Relaxed structures: Sn7Ge2Si7

In Sn7Ge2Si7, one Sn atom in 14 (site 4 of 5) was replaced by Ga, Sb or Bi. All runs used one cell of 32 atoms, in which the atoms and the lattice relaxed.

Sn7Ge2Si7 (P2), relaxed in HSE06:
{"group": "P2", "cell": {"a": 5.951, "b": 5.98, "c": 11.875, "beta": 90.48}, "sites": [["Ge", "2e", 0.0192, 0.9913, 0.746], ["Si", "1c", 0.5, 0.9748, 0], ["Si", "2e", 0.2349, 0.7568, 0.3721], ["Si", "2e", 0.2418, 0.2421, 0.6278], ["Si", "2e", 0.2589, 0.7705, 0.8742], ["Sn", "1a", 0, 0.5304, 0], ["Sn", "1b", 0, 0.4945, 0.5], ["Sn", "1d", 0.5, 0.0031, 0.5], ["Sn", "2e", 0.2512, 0.2271, 0.1248], ["Sn", "2e", 0.4901, 0.5108, 0.7454]]}

Ga substituting for Sn (site 4 of 5) in Sn7Ge2Si7 (P2), 1 in 14, relaxed in r2SCAN:
32
Lattice="5.913 5.9669 -0.0304 5.913 -5.9669 -0.0304 -5.8523 0 -11.8125" pbc="T T T"
Sn 0.06 3.168 -11.817
Sn 1.535 -4.613 -10.368
Si -1.474 -1.373 -10.343
Si 4.428 -1.355 -10.35
Sn 1.543 1.342 -10.341
Sn 3.031 -2.895 -8.806
Ge -0.056 -0.086 -8.797
Ge 5.83 -0.023 -8.826
Sn 3.091 3.038 -8.805
Si -1.402 1.43 -7.433
Si 4.609 1.515 -7.367
Si 1.432 4.527 -7.444
Si 1.349 -1.529 -7.349
Sn 2.989 0.02 -5.97
Ga 5.943 2.955 -5.952
Sn 2.984 -5.947 -5.904
Sn 0.03 2.948 -5.921
Si 7.278 1.515 -4.537
Si 4.625 4.438 -4.524
Si 4.541 -1.44 -4.429
Si 1.463 1.43 -4.41
Sn 2.883 -2.928 -3.069
Ge 6.056 -0.023 -3.077
Sn 2.942 3.072 -3.068
Ge 0.117 -0.086 -3.046
Si 7.458 -1.355 -1.554
Sn 4.43 -4.625 -1.533
Si 1.534 -1.373 -1.5
Sn 4.438 1.354 -1.505
Sn 5.913 -2.799 -0.056
Si 2.956 -0.153 -0.015
Si 8.869 -0.148 -0.046

Ga substituting for Sn (site 4 of 5) in Sn7Ge2Si7 (P2), 1 in 14, relaxed in PBEsol:
32
Lattice="5.8948 5.9472 -0.03 5.8948 -5.9472 -0.03 -5.835 0 -11.7774" pbc="T T T"
Sn 0.059 3.162 -11.782
Sn 1.529 -4.6 -10.337
Si -1.473 -1.369 -10.31
Si 4.412 -1.35 -10.317
Sn 1.535 1.335 -10.311
Sn 3.018 -2.883 -8.777
Ge -0.06 -0.087 -8.768
Ge 5.807 -0.023 -8.798
Sn 3.079 3.026 -8.777
Si -1.402 1.426 -7.41
Si 1.426 4.514 -7.422
Si 1.34 -1.524 -7.324
Si 4.595 1.513 -7.341
Sn 2.98 0.018 -5.955
Sn 8.87 0.018 -5.912
Sn 0.03 2.938 -5.904
Ga 5.925 2.945 -5.934
Si 7.254 1.513 -4.527
Si 4.615 4.423 -4.514
Si 4.528 -1.434 -4.416
Si 1.461 1.426 -4.398
Sn 2.876 -2.921 -3.061
Ge 6.043 -0.023 -3.07
Sn 2.936 3.064 -3.061
Ge 0.119 -0.087 -3.039
Si 7.438 -1.35 -1.551
Sn 4.419 -4.612 -1.526
Si 1.533 -1.369 -1.497
Sn 4.426 1.347 -1.5
Sn 5.896 -2.786 -0.056
Si 2.947 -0.155 -0.015
Si 8.842 -0.149 -0.045

Ga substituting for Sn (site 4 of 5) in Sn7Ge2Si7 (P2), 1 in 14, relaxed in HSE06:
32
Lattice="5.9057 5.9631 -0.033 5.9057 -5.9631 -0.033 -5.84 0 -11.8083" pbc="T T T"
Sn 0.065 3.167 -11.821
Sn 1.538 -4.611 -10.368
Si 4.428 -1.36 -10.354
Si -1.468 -1.373 -10.34
Sn 1.545 1.343 -10.345
Sn 3.032 -2.892 -8.809
Ge -0.051 -0.081 -8.797
Ge 5.829 -0.027 -8.83
Sn 3.089 3.037 -8.807
Si 1.357 -1.523 -7.355
Si -1.4 1.431 -7.429
Si 4.601 1.508 -7.374
Si 1.437 4.521 -7.441
Sn 2.988 0.02 -5.97
Ga 5.939 2.956 -5.954
Sn 2.983 -5.943 -5.904
Sn 0.033 2.948 -5.921
Si 7.276 1.508 -4.533
Si 4.615 4.44 -4.52
Si 4.535 -1.443 -4.433
Si 1.466 1.431 -4.412
Sn 2.882 -2.926 -3.067
Ge 6.048 -0.027 -3.077
Sn 2.94 3.071 -3.065
Ge 0.116 -0.081 -3.044
Si 7.449 -1.36 -1.553
Sn 4.427 -4.62 -1.53
Si 1.534 -1.373 -1.501
Sn 4.434 1.352 -1.507
Sn 5.906 -2.796 -0.054
Si 2.953 -0.15 -0.017
Si 8.859 -0.145 -0.05

Sb substituting for Sn (site 4 of 5) in Sn7Ge2Si7 (P2), 1 in 14, relaxed in r2SCAN:
32
Lattice="5.9814 5.9998 -0.0142 5.9814 -5.9998 -0.0142 -5.9528 0 -11.851" pbc="T T T"
Sn 0.036 3.181 -11.827
Sn 1.515 -4.632 -10.408
Si -1.52 -1.373 -10.39
Si 4.445 -1.36 -10.37
Sn 1.547 1.346 -10.363
Sn 3.067 -2.95 -8.857
Ge -0.117 -0.064 -8.854
Ge 5.898 -0.055 -8.867
Sn 3.082 3.088 -8.851
Si 1.438 -1.433 -7.473
Si 4.535 1.438 -7.479
Si -1.424 1.456 -7.453
Si 1.415 4.541 -7.458
Sn -2.98 0.013 -5.958
Sn 3.008 0.013 -5.907
Sn 0.014 2.962 -5.933
Sb 5.996 2.962 -5.947
Si 4.595 -1.459 -4.421
Si 7.457 1.438 -4.415
Si 1.453 1.456 -4.412
Si 4.572 4.566 -4.406
Sn 2.928 -2.912 -3.028
Ge 0.145 -0.064 -3.011
Ge 6.094 -0.055 -3.026
Sn 2.943 3.05 -3.022
Sn 4.463 -4.654 -1.517
Si 1.548 -1.373 -1.475
Si 7.546 -1.36 -1.523
Sn 4.495 1.368 -1.471
Sn 5.974 -2.818 -0.052
Si 2.991 -0.155 -0.007
Si 8.972 -0.163 -0.021

Sb substituting for Sn (site 4 of 5) in Sn7Ge2Si7 (P2), 1 in 14, relaxed in PBEsol:
32
Lattice="5.9637 5.9803 -0.0187 5.9637 -5.9803 -0.0187 -5.9262 0 -11.8033" pbc="T T T"
Sn 0.048 3.175 -11.775
Sn 1.513 -4.618 -10.377
Si -1.508 -1.369 -10.354
Si 4.436 -1.356 -10.332
Sn 1.553 1.334 -10.321
Sn 3.059 -2.941 -8.828
Ge -0.114 -0.066 -8.82
Ge 5.884 -0.052 -8.839
Sn 3.078 3.084 -8.819
Si 4.522 1.433 -7.455
Si 1.437 -1.428 -7.448
Si -1.417 1.452 -7.425
Si 1.412 4.527 -7.433
Sn -2.966 0.012 -5.935
Sn 3.003 0.012 -5.887
Sn 0.019 2.952 -5.911
Sb 5.983 2.952 -5.93
Si 4.589 -1.453 -4.408
Si 7.443 1.433 -4.404
Si 1.455 1.452 -4.397
Si 4.564 4.552 -4.393
Sn 2.923 -2.897 -3.021
Ge 0.152 -0.066 -3.002
Ge 6.081 -0.052 -3.02
Sn 2.942 3.04 -3.013
Sn 4.448 -4.646 -1.52
Si 1.546 -1.369 -1.468
Si 7.529 -1.356 -1.528
Sn 4.488 1.362 -1.463
Sn 5.953 -2.805 -0.066
Si 2.982 -0.154 -0.009
Si 8.946 -0.165 -0.028

Sb substituting for Sn (site 4 of 5) in Sn7Ge2Si7 (P2), 1 in 14, relaxed in HSE06:
32
Lattice="5.9743 5.9926 -0.0159 5.9743 -5.9926 -0.0159 -5.9423 0 -11.8333" pbc="T T T"
Sn 0.04 3.176 -11.809
Sn 1.517 -4.625 -10.396
Si -1.514 -1.375 -10.376
Si 4.442 -1.361 -10.356
Sn 1.55 1.344 -10.348
Ge 5.895 -0.052 -8.857
Sn 3.065 -2.948 -8.846
Ge -0.112 -0.064 -8.841
Sn 3.081 3.085 -8.84
Si 1.44 -1.435 -7.459
Si 4.53 1.44 -7.465
Si -1.422 1.456 -7.44
Si 1.417 4.534 -7.447
Sn -2.975 0.013 -5.95
Sn 3.007 0.013 -5.899
Sn 0.016 2.96 -5.925
Sb 5.99 2.961 -5.94
Si 4.589 -1.459 -4.418
Si 7.45 1.44 -4.416
Si 1.454 1.456 -4.409
Si 4.567 4.558 -4.406
Sn 2.925 -2.908 -3.025
Ge 0.144 -0.064 -3.008
Ge 6.085 -0.052 -3.024
Sn 2.942 3.045 -3.019
Sn 4.456 -4.648 -1.517
Si 1.546 -1.375 -1.473
Si 7.538 -1.361 -1.525
Sn 4.49 1.368 -1.469
Sn 5.966 -2.817 -0.056
Si 2.987 -0.153 -0.008
Si 8.961 -0.16 -0.024

Bi substituting for Sn (site 4 of 5) in Sn7Ge2Si7 (P2), 1 in 14, relaxed in r2SCAN:
32
Lattice="5.9809 6.0174 -0.0213 5.9809 -6.0174 -0.0213 -5.9383 0 -11.9014" pbc="T T T"
Sn 0.034 -2.825 -11.913
Si 4.471 -1.385 -10.455
Sn 1.533 -4.655 -10.445
Si -1.514 -1.369 -10.422
Sn 1.548 1.367 -10.447
Sn 3.094 -2.952 -8.918
Ge 5.905 -0.082 -8.934
Ge -0.1 -0.033 -8.912
Sn 3.078 3.088 -8.907
Si 1.484 -1.39 -7.565
Si 4.511 1.391 -7.569
Si -1.415 1.467 -7.483
Si 1.426 4.547 -7.492
Sn 3.009 -6 -5.996
Sn 0.021 2.974 -5.961
Bi 6.002 2.974 -5.983
Sn 3.014 0.017 -5.948
Si 4.597 -1.47 -4.452
Si 7.493 1.391 -4.396
Si 1.458 1.467 -4.44
Si 4.54 4.627 -4.379
Sn 2.946 -2.929 -3.037
Ge 6.099 -0.082 -3.031
Ge 0.143 -0.033 -3.01
Sn 2.93 3.065 -3.026
Sn 4.475 -4.651 -1.497
Si 1.557 -1.369 -1.501
Si 7.533 -1.385 -1.51
Sn 4.49 1.362 -1.499
Si 2.99 -0.153 -0.011
Si 8.971 -0.164 -0.032
Sn 5.989 3.192 -0.031

Bi substituting for Sn (site 4 of 5) in Sn7Ge2Si7 (P2), 1 in 14, relaxed in PBEsol:
32
Lattice="5.9662 5.9956 -0.023 5.9662 -5.9956 -0.023 -5.9201 0 -11.853" pbc="T T T"
Sn 0.036 -2.811 -11.875
Sn 1.528 -4.64 -10.409
Si -1.51 -1.364 -10.384
Si 4.459 -1.379 -10.412
Sn 1.549 1.354 -10.402
Sn 3.084 -2.943 -8.884
Ge 5.89 -0.079 -8.9
Ge -0.104 -0.037 -8.876
Sn 3.07 3.084 -8.872
Si 1.479 -1.387 -7.535
Si 4.496 1.389 -7.542
Si -1.412 1.462 -7.453
Si 1.42 4.533 -7.464
Sn 3.004 -5.981 -5.976
Bi 5.989 2.961 -5.961
Sn 3.008 0.015 -5.923
Sn 0.023 2.963 -5.938
Si 4.592 -1.462 -4.435
Si 7.483 1.389 -4.381
Si 1.458 1.462 -4.423
Si 4.534 4.609 -4.364
Sn 2.942 -2.912 -3.027
Ge 6.088 -0.079 -3.022
Ge 0.15 -0.037 -3
Sn 2.928 3.053 -3.015
Sn 4.463 -4.641 -1.497
Si 1.556 -1.364 -1.492
Si 7.519 -1.379 -1.511
Sn 4.484 1.355 -1.49
Si 2.983 -0.152 -0.012
Si 8.949 -0.166 -0.035
Sn 5.977 3.185 -0.024

Bi substituting for Sn (site 4 of 5) in Sn7Ge2Si7 (P2), 1 in 14, relaxed in HSE06:
32
Lattice="5.9723 6.01 -0.0243 5.9723 -6.01 -0.0243 -5.9238 0 -11.8836" pbc="T T T"
Sn 0.039 -2.823 -11.9
Sn 1.537 -4.649 -10.434
Si -1.507 -1.372 -10.408
Si 4.471 -1.386 -10.444
Sn 1.553 1.364 -10.434
Sn 3.093 -2.948 -8.91
Ge 5.903 -0.079 -8.925
Ge -0.094 -0.033 -8.901
Sn 3.078 3.083 -8.897
Si 1.487 -1.392 -7.551
Si 4.509 1.393 -7.555
Si -1.412 1.466 -7.471
Si 1.43 4.54 -7.482
Sn 3.007 -5.992 -5.991
Sn 0.024 2.972 -5.954
Bi 5.997 2.974 -5.978
Sn 3.014 0.018 -5.942
Si 4.591 -1.47 -4.45
Si 7.484 1.393 -4.401
Si 1.46 1.466 -4.437
Si 4.534 4.618 -4.381
Sn 2.943 -2.927 -3.035
Ge 6.09 -0.079 -3.032
Ge 0.142 -0.033 -3.007
Sn 2.928 3.062 -3.023
Sn 4.468 -4.646 -1.499
Si 1.555 -1.372 -1.5
Si 7.522 -1.386 -1.513
Sn 4.484 1.362 -1.498
Si 2.986 -0.151 -0.012
Si 8.958 -0.162 -0.036
Sn 5.982 3.187 -0.032
